Relaxed structures: Cs2PtC2

In Cs2PtC2, every Cs atom was replaced by K or Rb. Each began in the structure of Cs2PtC2, and the atoms and the lattice relaxed within its symmetry.

Cs2PtC2 (P-3m1), relaxed in r2SCAN (our DFT code):
{"group": "P-3m1", "cell": {"a": 5.692, "c": 5.212}, "sites": [["C", "2c", 0, 0, 0.3785], ["Cs", "2d", "1/3", "2/3", 0.2757], ["Pt", "1a", 0, 0, 0]]}

Cs2PtC2 (P-3m1), relaxed in PBEsol (Quantum ESPRESSO):
{"group": "P-3m1", "cell": {"a": 5.574, "c": 5.196}, "sites": [["C", "2c", 0, 0, 0.3772], ["Cs", "2d", "1/3", "2/3", 0.2708], ["Pt", "1a", 0, 0, 0]]}

Cs2PtC2 (P-3m1), relaxed in AM05 (VASP):
{"group": "P-3m1", "cell": {"a": 5.681, "c": 5.201}, "sites": [["C", "2c", 0, 0, 0.3772], ["Cs", "2d", "1/3", "2/3", 0.2692], ["Pt", "1a", 0, 0, 0]]}

Cs2PtC2 (P-3m1), relaxed in LDA (SIESTA):
{"group": "P-3m1", "cell": {"a": 5.458, "c": 5.212}, "sites": [["C", "2c", 0, 0, 0.3756], ["Cs", "2d", "1/3", "2/3", 0.2718], ["Pt", "1a", 0, 0, 0]]}

K2PtC2 (P-3m1), relaxed in r2SCAN (our DFT code):
{"group": "P-3m1", "cell": {"a": 5.134, "c": 5.197}, "sites": [["C", "2c", 0, 0, 0.3781], ["K", "2d", "1/3", "2/3", 0.2786], ["Pt", "1a", 0, 0, 0]]}

K2PtC2 (P-3m1), relaxed in LDA (SIESTA):
{"group": "P-3m1", "cell": {"a": 4.986, "c": 5.2}, "sites": [["C", "2c", 0, 0, 0.3752], ["K", "2d", "1/3", "2/3", 0.274], ["Pt", "1a", 0, 0, 0]]}

Rb2PtC2 (P-3m1), relaxed in LDA (SIESTA):
{"group": "P-3m1", "cell": {"a": 5.234, "c": 5.204}, "sites": [["C", "2c", 0, 0, 0.3753], ["Pt", "1a", 0, 0, 0], ["Rb", "2d", "1/3", "2/3", 0.275]]}

Rb2PtC2 (P-3m1), held on the lattice of Cs2PtC2, relaxed in r2SCAN (our DFT code):
{"group": "P-3m1", "cell": {"a": 5.692, "c": 5.212}, "sites": [["C", "2c", 0, 0, 0.3779], ["Pt", "1a", 0, 0, 0], ["Rb", "2d", "1/3", "2/3", 0.2741]]}

Rb2PtC2 (P-3m1), held on the lattice of Cs2PtC2, relaxed in PBEsol (Quantum ESPRESSO):
{"group": "P-3m1", "cell": {"a": 5.574, "c": 5.196}, "sites": [["C", "2c", 0, 0, 0.3766], ["Pt", "1a", 0, 0, 0], ["Rb", "2d", "1/3", "2/3", 0.2691]]}

Rb2PtC2 (P-3m1), held on the lattice of Cs2PtC2, relaxed in LDA (SIESTA):
{"group": "P-3m1", "cell": {"a": 5.457, "c": 5.212}, "sites": [["C", "2c", 0, 0, 0.3749], ["Pt", "1a", 0, 0, 0], ["Rb", "2d", "1/3", "2/3", 0.2679]]}
